Orthorhombic EuCrC3 from first principles

The starting structure is that of LaCrN3 (C2/c), with La replaced by Eu, and N replaced by C.

VASP relaxed the atoms and the lattice in PBE+U, with PBE PAW potentials (C, Cr_pv, Eu), a 520 eV cutoff, Gaussian smearing of 0.1 eV, U = 6 eV on Eu f and 4×4×5 k-points along the computed cell's own vectors. The spins are collinear and spin–orbit coupling is left out, so no moment has an orbital part. An atom's moment is the part within a sphere round it, so the atoms' moments needn't add up to the cell's. In a test, a search of spin orders like the one below ended with antiparallel spins for three in four known antiferromagnets, and with parallel ones for seven in eight ferromagnets.

Computing times, on virtual CPUs of a shared Intel Xeon server
Method | k-points | Work | Runs | Total CPU time
PBE+U (VASP) | 4×4×5 | 1 cell of 20 atoms, relaxed | 17 | 62 h
A total includes any relaxation, mostly from another method's geometry, and further runs for band edges, spin states, other properties or references, whose cells and meshes can differ.

The atoms moved far, or the cell changed much in shape, as it relaxed. So its bonds may not be those of the starting structure. The PBE+U formation energy is against the pure elements, each relaxed by the same method, and has no fitted corrections. In a test on known compounds, such values lay typically 0.05 eV per atom from measured enthalpies, and over 0.18 in one case of ten.

The crystal is orthorhombic, Pmma (No. 51), with a = 5.479 Å, b = 4.893 Å, c = 5.635 Å. These and the sites are of the conventional cell, and the computed one has 20 atoms.

Element | Site | Position | Spin moment in PBE+U (μB)
C | 4k | 1/4, 0.1328, 0.6923 | −0.01
C | 2b | 0, 1/2, 0 | −0.01
Cr | 2f | 3/4, 1/2, 0.2067 | −0.03
Eu | 2e | 1/4, 0, 0.2081 | 6.68

Property | Method and value
Net spin moment of the 20-atom cell | PBE+U gives 27.77 μB
Formation energy | PBE+U gives 0.189 eV/atom
Volume | PBE+U gives 15.11 Å³ per atom

In PBE+U the state given has parallel spins, and no gap or one of under 0.1 eV. Its spins started with sizes of 3 μB on Cr and 7 μB on Eu. The crystal was first relaxed from a start with the spin of Eu opposed to those of the 3d metals, and two other patterns of signs were then tried at that geometry. The first state is the one given. The nearest other had antiparallel spins that cancel, and lay 4 meV per atom of Eu above it. So small a difference leaves the true order open. The relaxation kept the symmetry of the atoms and their starting spins. Any distortions of under 0.02 Å were then averaged out. The crystal started in the space group C2/c and ended in Pmma.

As the formation energy is positive, the crystal is unstable against its elements in this method.